Relaxed structures: BaGa2SiSe6

One point defect at a time was put into BaGa2SiSe6: Ga vacancy (site 2 of 2); Se vacancy (site 4 of 6); Si-on-Se antisite (site 4 of 6). The perfect cell has 30 atoms. Its lattice was held, and the atoms relaxed.

BaGa2SiSe6 (P1), relaxed in r2SCAN:
30
Lattice="3.9821 5.2001 6.3805 7.4149 -6.4773 -0.1389 0.5983 7.84 -6.3457" pbc="T T T"
Se 4.904 2.9 -5.509
Se 1.403 4.913 -4.475
Ga 5.645 4.33 -3.744
Se 5.53 -0.023 -3.463
Se 4.585 6.483 -3.405
Se 8.688 1.489 -2.761
Si 2.454 6.015 -2.786
Se 6.695 -3.195 -1.641
Se 5.751 3.311 -1.583
Se 4.806 9.817 -1.525
Ga 9.932 2.891 -1.195
Ga 3.462 2.862 -1.114
Se 3.354 -1.482 -0.796
Se 8.879 5.053 -0.819
Se 2.409 5.024 -0.738
Ba 0.116 0.033 -0.056
Ba 6.586 0.062 -0.137
Ba 5.641 6.567 -0.079
Se 9.831 1.594 0.814
Se 3.361 1.565 0.895
Se 7.275 -2.898 1.79
Se 6.33 3.608 1.848
Ga 10.572 3.024 2.578
Ga 4.102 2.996 2.659
Se 3.042 5.148 2.998
Si 8.326 -1.797 3.479
Si 7.381 4.709 3.537
Se 7.145 0.154 3.642
Se 6.2 6.66 3.7
Ga 8.389 1.556 5.209

BaGa2SiSe6 (P1), relaxed in PBEsol:
30
Lattice="3.9329 5.1304 6.2952 7.3033 -6.3859 -0.1283 0.5807 7.7278 -6.2486" pbc="T T T"
Se 1.408 4.826 -4.462
Ga 5.565 4.266 -3.687
Se 5.475 0.021 -3.4
Se 4.545 6.436 -3.342
Se 8.495 1.482 -2.731
Si 2.41 5.936 -2.745
Se 6.627 -3.14 -1.57
Se 5.698 3.275 -1.512
Se 4.768 9.69 -1.454
Ga 9.771 2.843 -1.16
Ga 3.398 2.814 -1.09
Se 3.294 -1.438 -0.735
Se 2.364 4.977 -0.676
Se 8.737 5.005 -0.746
Ba 0.1 0.027 -0.057
Ba 6.473 0.056 -0.127
Ba 5.543 6.471 -0.068
Se 9.675 1.509 0.825
Se 3.302 1.48 0.895
Se 8.745 7.924 0.883
Se 7.201 -2.873 1.717
Se 6.271 3.542 1.775
Ga 4.054 2.953 2.62
Ga 10.428 2.982 2.55
Se 3.034 5.123 2.965
Si 8.203 -1.763 3.433
Si 7.273 4.651 3.492
Se 6.985 0.169 3.576
Se 6.055 6.583 3.635
Ga 8.26 1.53 5.147

BaGa2SiSe6 (P1), relaxed in HSE06:
30
Lattice="3.9749 5.2035 6.39 7.4255 -6.4761 -0.1586 0.6216 7.8455 -6.3705" pbc="T T T"
Se 4.951 2.901 -5.546
Se 1.405 4.936 -4.486
Ga 5.662 4.338 -3.771
Se 5.534 -0.021 -3.484
Se 4.591 6.488 -3.425
Se 8.711 1.491 -2.78
Si 2.465 6.022 -2.798
Se 6.712 -3.186 -1.662
Se 5.769 3.323 -1.603
Se 4.826 9.831 -1.543
Ga 9.963 2.897 -1.223
Ga 3.48 2.864 -1.124
Se 8.909 5.063 -0.854
Se 3.37 -1.478 -0.814
Se 2.427 5.03 -0.754
Ba 6.608 0.046 -0.191
Ba 0.126 0.013 -0.092
Ba 5.665 6.554 -0.132
Se 9.869 1.596 0.785
Se 3.387 1.564 0.884
Se 7.266 -2.877 1.786
Se 6.323 3.631 1.845
Ga 10.58 3.033 2.56
Ga 4.098 3.001 2.659
Se 3.026 5.151 3.005
Si 8.326 -1.791 3.474
Si 7.383 4.717 3.533
Se 7.146 0.154 3.65
Se 6.203 6.663 3.709
Ga 8.398 1.559 5.207

A neutral Ga vacancy (site 2 of 2) in BaGa2SiSe6 (P1), 30-atom cell, spin-polarized, relaxed in r2SCAN:
29
Lattice="3.9821 5.2001 6.3805 7.4149 -6.4773 -0.1389 0.5983 7.84 -6.3457" pbc="T T T"
Se 4.922 2.98 -5.484
Se 1.503 4.973 -4.482
Ga 5.644 4.411 -3.716
Se 5.597 -0.03 -3.39
Se 4.627 6.589 -3.233
Se 8.629 1.458 -2.664
Si 2.481 6.036 -2.726
Se 6.737 -3.246 -1.68
Se 5.698 3.269 -1.622
Ga 3.409 2.753 -1.196
Ga 9.869 3.021 -1.248
Se 3.286 -1.478 -0.863
Se 2.379 4.931 -0.729
Se 8.693 5.042 -0.671
Ba 6.601 0.205 -0.047
Ba 7.597 -6.167 0.115
Ba 5.567 6.172 0.172
Se 10.096 1.647 0.712
Se 3.377 1.393 0.762
Se 6.4 3.468 1.799
Se 7.305 -2.871 1.857
Ga 10.675 3.07 2.569
Si 7.392 4.613 3.393
Se 3.139 4.749 3.415
Si 8.267 -1.824 3.642
Se 7.286 0.216 3.57
Se 6.199 6.585 3.56
Se 3.698 2.478 3.839
Ga 8.428 1.616 5.225

A neutral Ga vacancy (site 2 of 2) in BaGa2SiSe6 (P1), 30-atom cell, spin-polarized, relaxed in PBEsol:
29
Lattice="3.9329 5.1304 6.2952 7.3033 -6.3859 -0.1283 0.5807 7.7278 -6.2486" pbc="T T T"
Se 4.822 2.883 -5.379
Se 1.503 4.886 -4.467
Ga 5.569 4.352 -3.647
Se 5.514 0.007 -3.339
Se 4.591 6.554 -3.153
Si 2.437 5.963 -2.69
Se 8.422 1.445 -2.627
Se 6.665 -3.191 -1.608
Se 5.654 3.237 -1.536
Ga 9.725 2.971 -1.231
Ga 3.355 2.709 -1.136
Se 3.231 -1.424 -0.784
Se 2.331 4.887 -0.673
Se 8.585 5 -0.598
Ba 6.476 0.152 -0.057
Ba 7.481 -6.082 0.124
Ba 5.477 6.103 0.181
Se 9.924 1.569 0.718
Se 3.33 1.326 0.803
Se 7.236 -2.848 1.785
Se 6.271 3.395 1.771
Ga 10.525 3.025 2.538
Si 7.264 4.557 3.366
Se 3.158 4.716 3.357
Se 7.158 0.234 3.472
Se 6.058 6.521 3.52
Si 8.169 -1.794 3.59
Se 3.667 2.418 3.692
Ga 8.292 1.588 5.162

A neutral Se vacancy (site 4 of 6) in BaGa2SiSe6 (P1), 30-atom cell, relaxed in r2SCAN:
29
Lattice="3.9821 5.2001 6.3805 7.4149 -6.4773 -0.1389 0.5983 7.84 -6.3457" pbc="T T T"
Se 4.93 2.818 -5.469
Se 1.357 4.815 -4.515
Ga 5.643 4.198 -3.64
Se 5.507 0.009 -3.354
Se 4.607 6.383 -3.435
Se 8.705 1.427 -2.917
Si 2.464 5.933 -2.852
Se 2.297 1.532 -2.079
Se 4.727 9.829 -1.998
Se 6.658 -3.23 -1.698
Ga 9.93 2.911 -1.396
Se 5.796 3.268 -1.415
Se 8.893 5.054 -0.892
Se 2.432 5.073 -0.742
Se 3.359 -1.494 -0.644
Ga 3.601 2.878 -0.44
Ba 6.845 -0.058 -0.23
Ba 5.628 6.652 -0.158
Se 9.844 1.681 0.674
Se 7.261 -2.938 1.823
Se 6.351 3.909 1.903
Ga 3.986 3.11 2.151
Ga 10.484 3.045 2.543
Se 3 5.25 2.89
Si 8.321 -1.734 3.434
Se 7.112 0.199 3.669
Si 7.359 4.796 3.741
Ga 8.378 1.555 5.288
Ba 3.973 5.001 6.178

A neutral Se vacancy (site 4 of 6) in BaGa2SiSe6 (P1), 30-atom cell, relaxed in PBEsol:
29
Lattice="3.9329 5.1304 6.2952 7.3033 -6.3859 -0.1283 0.5807 7.7278 -6.2486" pbc="T T T"
Ga 5.577 4.126 -3.579
Se 4.577 6.329 -3.378
Se 5.444 0.053 -3.3
Se 8.521 1.415 -2.894
Si 2.425 5.847 -2.828
Se 2.191 1.53 -2.078
Se 4.686 9.692 -1.917
Se 6.588 -3.173 -1.627
Ga 9.759 2.861 -1.353
Se 5.739 3.209 -1.349
Se 8.737 5.002 -0.821
Se 2.391 5.019 -0.699
Se 3.309 -1.427 -0.57
Ga 3.52 2.807 -0.426
Ba 6.715 -0.054 -0.217
Ba 5.527 6.543 -0.146
Se 9.687 1.588 0.689
Se 8.778 7.845 0.92
Se 7.199 -2.909 1.759
Se 6.29 3.822 1.835
Se 5.284 9.858 1.779
Ga 3.929 3.049 2.128
Ga 10.334 3.005 2.515
Se 3.012 5.219 2.867
Si 8.21 -1.688 3.394
Se 6.958 0.224 3.609
Si 7.244 4.736 3.692
Ga 8.246 1.543 5.238
Ba 3.912 4.934 6.111

A neutral Se vacancy (site 4 of 6) in BaGa2SiSe6 (P1), 30-atom cell, relaxed in HSE06:
29
Lattice="3.9749 5.2035 6.39 7.4255 -6.4761 -0.1586 0.6216 7.8455 -6.3705" pbc="T T T"
Se 4.98 2.815 -5.508
Se 1.364 4.833 -4.521
Ga 5.657 4.202 -3.668
Se 4.612 6.387 -3.465
Se 5.515 0.015 -3.366
Se 8.721 1.429 -2.938
Si 2.476 5.944 -2.866
Se 2.309 1.527 -2.055
Se 4.74 9.839 -2.037
Se 6.677 -3.225 -1.725
Ga 9.957 2.915 -1.434
Se 5.814 3.284 -1.432
Se 8.922 5.058 -0.925
Se 2.457 5.089 -0.758
Se 3.373 -1.502 -0.664
Ga 3.621 2.891 -0.447
Ba 6.893 -0.079 -0.282
Ba 5.658 6.634 -0.214
Se 9.89 1.686 0.642
Se 7.249 -2.924 1.822
Se 6.341 3.949 1.905
Ga 3.979 3.134 2.149
Ga 10.494 3.057 2.523
Se 2.972 5.262 2.898
Si 8.314 -1.733 3.431
Se 7.108 0.194 3.681
Si 7.366 4.807 3.745
Ga 8.391 1.553 5.283
Ba 3.973 4.968 6.147

A neutral Si-on-Se antisite (site 4 of 6) in BaGa2SiSe6 (P1), 30-atom cell, relaxed in r2SCAN:
30
Lattice="3.9821 5.2001 6.3805 7.4149 -6.4773 -0.1389 0.5983 7.84 -6.3457" pbc="T T T"
Se 4.929 2.947 -5.529
Se 1.453 4.896 -4.472
Ga 5.696 4.307 -3.739
Se 5.534 -0.052 -3.535
Se 4.654 6.514 -3.459
Si 2.514 6.034 -2.819
Se 8.715 1.489 -2.746
Se 6.737 -3.182 -1.632
Se 5.733 3.284 -1.578
Se 4.829 9.788 -1.485
Ga 9.965 2.87 -1.157
Ga 3.423 2.751 -1.046
Se 3.395 -1.322 -0.788
Se 2.491 5.048 -0.779
Se 8.839 5.017 -0.821
Ba 6.844 0.007 -0.27
Ba 5.66 6.529 -0.052
Ba 4.53 12.876 0.017
Se 9.872 1.56 0.842
Si 2.549 1.791 1.035
Se 7.42 -2.881 1.792
Se 6.275 3.501 1.861
Ga 3.987 2.912 2.65
Ga 10.61 3.016 2.584
Se 3.114 5.18 3.098
Si 8.396 -1.743 3.524
Si 7.353 4.723 3.462
Se 6.266 6.708 3.498
Se 7.179 0.19 3.672
Ga 8.416 1.656 5.23

A neutral Si-on-Se antisite (site 4 of 6) in BaGa2SiSe6 (P1), 30-atom cell, relaxed in PBEsol:
30
Lattice="3.9329 5.1304 6.2952 7.3033 -6.3859 -0.1283 0.5807 7.7278 -6.2486" pbc="T T T"
Se 1.491 4.773 -4.467
Ga 5.637 4.152 -3.667
Se 5.47 -0.017 -3.491
Se 4.691 6.412 -3.434
Se 8.544 1.49 -2.765
Si 2.513 5.966 -2.824
Se 6.692 -3.107 -1.561
Se 5.622 3.197 -1.47
Se 4.786 9.618 -1.453
Ga 9.805 2.803 -1.128
Ga 3.243 2.724 -0.952
Se 8.669 4.936 -0.769
Se 2.446 5.064 -0.756
Se 3.335 -1.275 -0.738
Ba 6.713 0.035 -0.283
Ba 5.56 6.411 -0.069
Ba 4.436 12.594 0.088
Se 8.811 7.946 0.826
Se 9.722 1.471 0.858
Si 2.239 1.85 1.155
Se 7.502 -2.882 1.695
Se 6.164 3.435 1.791
Ga 3.864 2.933 2.621
Ga 10.485 2.977 2.551
Se 3.166 5.231 3.168
Si 7.228 4.663 3.409
Se 6.155 6.654 3.405
Si 8.334 -1.686 3.496
Se 7.034 0.197 3.606
Ga 8.309 1.649 5.156

A neutral Si-on-Se antisite (site 4 of 6) in BaGa2SiSe6 (P1), 30-atom cell, relaxed in HSE06:
30
Lattice="3.9749 5.2035 6.39 7.4255 -6.4761 -0.1586 0.6216 7.8455 -6.3705" pbc="T T T"
Se 4.989 2.946 -5.562
Se 1.455 4.912 -4.487
Ga 5.731 4.311 -3.761
Se 5.533 -0.058 -3.564
Se 4.669 6.512 -3.481
Se 8.75 1.495 -2.788
Si 2.531 6.04 -2.841
Se 6.755 -3.173 -1.658
Se 5.75 3.286 -1.591
Se 4.845 9.804 -1.504
Ga 9.992 2.877 -1.192
Ga 3.432 2.758 -1.068
Se 8.867 5.025 -0.85
Se 3.414 -1.321 -0.805
Se 2.509 5.059 -0.805
Ba 6.884 -0.015 -0.345
Ba 5.682 6.512 -0.09
Ba 4.553 12.869 -0.008
Se 9.906 1.558 0.804
Si 2.536 1.806 1.027
Se 7.425 -2.868 1.796
Se 6.258 3.518 1.862
Ga 10.615 3.019 2.559
Ga 3.971 2.937 2.661
Se 3.099 5.2 3.124
Si 8.396 -1.733 3.525
Si 7.352 4.725 3.46
Se 6.272 6.709 3.494
Se 7.175 0.191 3.692
Ga 8.426 1.659 5.231
